Relaxed structures: Ta3SbO10

A uniaxial stress strained Ta3SbO10 along [100]. Positive strain is tensile. Indices refer to the conventional cell of the ordered crystal (Pm). The atoms and the rest of the lattice relaxed, so that the only stress is the imposed one.

Ta3SbO10 (Pm), -1.6% uniaxial strain along [100], relaxed in PBEsol (VASP):
{"group": "Pm", "cell": {"a": 5.2, "b": 3.534, "c": 12.469, "beta": 90.32}, "sites": [["O", "1a", 0.2498, 0, 0.6267], ["O", "1a", 0.2679, 0, 0.1315], ["O", "1a", 0.7495, 0, 0.3699], ["O", "1a", 0.7502, 0, 0.8722], ["O", "1b", 0.0155, 0.5, 0.9998], ["O", "1b", 0.1982, 0.5, 0.7871], ["O", "1b", 0.2817, 0.5, 0.294], ["O", "1b", 0.5061, 0.5, 0.4986], ["O", "1b", 0.6996, 0.5, 0.7122], ["O", "1b", 0.7784, 0.5, 0.2068], ["Sb", "1b", 0.1136, 0.5, 0.1491], ["Ta", "1b", 0.3879, 0.5, 0.6445], ["Ta", "1b", 0.6123, 0.5, 0.3516], ["Ta", "1b", 0.8894, 0.5, 0.856]]}

Ta3SbO10 (Pm), -0.8% uniaxial strain along [100], relaxed in PBEsol (VASP):
{"group": "Pm", "cell": {"a": 5.242, "b": 3.536, "c": 12.449, "beta": 90.31}, "sites": [["O", "1a", 0.2507, 0, 0.626], ["O", "1a", 0.2673, 0, 0.1312], ["O", "1a", 0.7484, 0, 0.3703], ["O", "1a", 0.7511, 0, 0.8729], ["O", "1b", 0.0162, 0.5, 0.9997], ["O", "1b", 0.1928, 0.5, 0.7857], ["O", "1b", 0.286, 0.5, 0.2932], ["O", "1b", 0.507, 0.5, 0.4987], ["O", "1b", 0.6942, 0.5, 0.7136], ["O", "1b", 0.7833, 0.5, 0.2077], ["Sb", "1b", 0.1149, 0.5, 0.1491], ["Ta", "1b", 0.3868, 0.5, 0.6444], ["Ta", "1b", 0.6131, 0.5, 0.3516], ["Ta", "1b", 0.8882, 0.5, 0.8561]]}

Ta3SbO10 (Pm), +0.8% uniaxial strain along [100], relaxed in PBEsol (VASP):
{"group": "Pm", "cell": {"a": 5.326, "b": 3.539, "c": 12.395, "beta": 90.18}, "sites": [["O", "1a", 0.2519, 0, 0.624], ["O", "1a", 0.2679, 0, 0.1296], ["O", "1a", 0.7472, 0, 0.371], ["O", "1a", 0.7509, 0, 0.8756], ["O", "1b", 0.0183, 0.5, 0.9994], ["O", "1b", 0.1798, 0.5, 0.7826], ["O", "1b", 0.2954, 0.5, 0.2915], ["O", "1b", 0.5098, 0.5, 0.499], ["O", "1b", 0.6819, 0.5, 0.7169], ["O", "1b", 0.7942, 0.5, 0.2094], ["Sb", "1b", 0.119, 0.5, 0.1489], ["Ta", "1b", 0.3839, 0.5, 0.6441], ["Ta", "1b", 0.6157, 0.5, 0.3513], ["Ta", "1b", 0.8842, 0.5, 0.8566]]}

Ta3SbO10 (Pm), +1.6% uniaxial strain along [100], relaxed in PBEsol (VASP):
{"group": "Pm", "cell": {"a": 5.369, "b": 3.546, "c": 12.38, "beta": 90.27}, "sites": [["O", "1a", 0.2556, 0, 0.624], ["O", "1a", 0.2631, 0, 0.1308], ["O", "1a", 0.7432, 0, 0.3706], ["O", "1a", 0.7557, 0, 0.875], ["O", "1b", 0.019, 0.5, 0.9994], ["O", "1b", 0.1784, 0.5, 0.7815], ["O", "1b", 0.2965, 0.5, 0.2911], ["O", "1b", 0.5107, 0.5, 0.4991], ["O", "1b", 0.6801, 0.5, 0.7178], ["O", "1b", 0.7951, 0.5, 0.21], ["Sb", "1b", 0.1169, 0.5, 0.1493], ["Ta", "1b", 0.3852, 0.5, 0.6442], ["Ta", "1b", 0.6142, 0.5, 0.3511], ["Ta", "1b", 0.8863, 0.5, 0.8562]]}

Ta3SbO10 (Pm), +1.6% uniaxial strain along [100], other dimensions held, relaxed in PBEsol (VASP):
{"group": "Pm", "cell": {"a": 5.369, "b": 3.533, "c": 12.411, "beta": 90.27}, "sites": [["O", "1a", 0.2538, 0, 0.624], ["O", "1a", 0.2653, 0, 0.1296], ["O", "1a", 0.7452, 0, 0.3716], ["O", "1a", 0.7535, 0, 0.875], ["O", "1b", 0.0168, 0.5, 0.9995], ["O", "1b", 0.1781, 0.5, 0.7815], ["O", "1b", 0.2984, 0.5, 0.2903], ["O", "1b", 0.5089, 0.5, 0.499], ["O", "1b", 0.6799, 0.5, 0.7177], ["O", "1b", 0.797, 0.5, 0.2109], ["Sb", "1b", 0.1174, 0.5, 0.149], ["Ta", "1b", 0.3851, 0.5, 0.6442], ["Ta", "1b", 0.6147, 0.5, 0.3515], ["Ta", "1b", 0.886, 0.5, 0.8561]]}
